Relaxed structures: Cd2ZnTe3

In Cd2ZnTe3, every Te atom was replaced by S or Se. Each began in the structure of Cd2ZnTe3, and the atoms and the lattice relaxed within its symmetry.

Cd2ZnSe3 (Imm2), relaxed in PBEsol (VASP):
{"group": "Imm2", "cell": {"a": 4.181, "b": 12.589, "c": 5.96}, "sites": [["Cd", "4d", 0, 0.1634, 0.9986], ["Se", "2a", 0, 0, 0.7222], ["Se", "4d", 0, 0.3412, 0.7653], ["Zn", "2b", 0, 0.5, 0.9999]]}
